Computed properties of Co4CO (Fdd2)

Co4CO was modelled from Co2N (Pnnm) by replacing 50% of the N by C in an ordered pattern, then replacing N by O.

PBEsol: plane-wave DFT (VASP), gave the structure
r2SCAN: meta-GGA DFT (VASP), at the PBEsol geometry

Computing times, on virtual CPUs of a shared Intel Xeon server
Method | k-points | One run
PBEsol (VASP) | 8×8×8 | not given
r2SCAN (VASP) | 8×8×8 | not given
PBEsol+DMFT (w2dynamics) | 8×8×8 | 13 min on 8 CPUs
One run is the wall time to compute the 12-atom cell from scratch, at fixed geometry with those k-points, plus any analysis of its bands, orbitals and charges, which differs between methods. DMFT's k-points and times are for primitive cells, which can have fewer atoms, and one run covers its bands and all the iterations of its loop.

An atom moved by 1.0 Å as the cell relaxed, so its bonds may not be those that it was built with. The cell's proportions changed by 23% as it relaxed. The formation energy's elemental references include diamond-cubic C. The density of states is a broadened average over interpolated bands, and can be 20% or more from the value at the Fermi level itself. Bulk Co4CO was computed with parallel spins. At its relaxed geometry under PBEsol, one antiparallel start ends about 45 meV per magnetic atom higher, and no other order was tried.

data_Co4CO
_symmetry_space_group_name_H-M 'Fdd2'
_symmetry_Int_Tables_number 43
_cell_length_a 8.305
_cell_length_b 8.422
_cell_length_c 6.665
_cell_angle_alpha 90
_cell_angle_beta 90
_cell_angle_gamma 90
loop_
_atom_site_label
_atom_site_fract_x
_atom_site_fract_y
_atom_site_fract_z
C1 0 0 0.0228
O1 0 0 0.5872
Co1 0.1819 0.1221 0.0451
Co2 0.1324 0.0884 0.3999

Property | PBEsol | r2SCAN
Formation energy (eV/atom) | −0.049 | n/a
Spin moment per atom (μB) | 0.63 | 1.00
Volume per atom (Å³) | 9.71 | n/a
Density of states within 0.4 eV of E_F (states/eV per atom) | 1.22 | 0.77

It has no band gap in PBEsol, and the states at the Fermi level are mainly Co d. In Quantum ESPRESSO, PBEsol gives a spin moment per atom of 0.70 μB. Dynamical mean-field theory (PBEsol+DMFT in w2dynamics; U = 8.1 eV and J = 0.88 eV on Co d; a static U of 8 eV on O p) describes the paramagnet at 600 K. Such results depend on U and J, and some true Mott insulators stay metals. The paramagnet is a Fermi liquid. It has a mass enhancement of 2.2 and unscreened d moments of up to 0.9 μB.